Relaxed structures: Cu2CdSnTe4

In Cu2CdSnTe4, one Cd atom in 4 was replaced by Zr or Ta. All runs used one cell of 32 atoms, in which the atoms and the lattice relaxed.

Zr substituting for Cd in Cu2CdSnTe4 (I-42m), 1 in 4, relaxed in r2SCAN (VASP):
{"group": "I-4m2", "cell": {"a": 8.895, "c": 24.78}, "sites": [["Cd", "2b", 0, 0, 0.5], ["Cd", "2c", 0, 0.5, 0.25], ["Cd", "2d", 0, 0.5, 0.75], ["Cu", "16j", 0.2458, 0.253, 0.3734], ["Sn", "4e", 0, 0, 0.2524], ["Sn", "4f", 0, 0.5, 0.5015], ["Te", "8i", 0, 0.2359, 0.9274], ["Te", "8i", 0, 0.2473, 0.1814], ["Te", "8i", 0, 0.2516, 0.6779], ["Te", "8i", 0, 0.2522, 0.4287], ["Zr", "2a", 0, 0, 0]]}

Zr substituting for Cd in Cu2CdSnTe4 (I-42m), 1 in 4, relaxed in PBEsol (GPAW):
{"group": "I-4m2", "cell": {"a": 8.809, "c": 24.447}, "sites": [["Cd", "2b", 0, 0, 0.5], ["Cd", "2c", 0, 0.5, 0.25], ["Cd", "2d", 0, 0.5, 0.75], ["Cu", "16j", 0.2459, 0.2525, 0.3737], ["Sn", "4e", 0, 0, 0.2521], ["Sn", "4f", 0, 0.5, 0.5022], ["Te", "8i", 0, 0.2351, 0.9267], ["Te", "8i", 0, 0.2497, 0.1806], ["Te", "8i", 0, 0.251, 0.4286], ["Te", "8i", 0, 0.2533, 0.6775], ["Zr", "2a", 0, 0, 0]]}

Ta substituting for Cd in Cu2CdSnTe4 (I-42m), 1 in 4, relaxed in r2SCAN (VASP):
{"group": "I-4m2", "cell": {"a": 8.916, "c": 24.601}, "sites": [["Cd", "2b", 0, 0, 0.5], ["Cd", "2c", 0, 0.5, 0.25], ["Cd", "2d", 0, 0.5, 0.75], ["Cu", "16j", 0.2437, 0.2533, 0.1262], ["Sn", "4e", 0, 0, 0.2558], ["Sn", "4f", 0, 0.5, 0.5014], ["Ta", "2a", 0, 0, 0], ["Te", "8i", 0, 0.2248, 0.9305], ["Te", "8i", 0, 0.2462, 0.182], ["Te", "8i", 0, 0.253, 0.4287], ["Te", "8i", 0, 0.259, 0.6749]]}

Ta substituting for Cd in Cu2CdSnTe4 (I-42m), 1 in 4, relaxed in PBEsol (GPAW):
{"group": "I-4m2", "cell": {"a": 8.825, "c": 24.285}, "sites": [["Cd", "2b", 0, 0, 0.5], ["Cd", "2c", 0, 0.5, 0.25], ["Cd", "2d", 0, 0.5, 0.75], ["Cu", "16j", 0.244, 0.253, 0.1258], ["Sn", "4e", 0, 0, 0.2558], ["Sn", "4f", 0, 0.5, 0.5022], ["Ta", "2a", 0, 0, 0], ["Te", "8i", 0, 0.225, 0.9294], ["Te", "8i", 0, 0.2478, 0.1815], ["Te", "8i", 0, 0.2518, 0.4287], ["Te", "8i", 0, 0.2607, 0.6744]]}
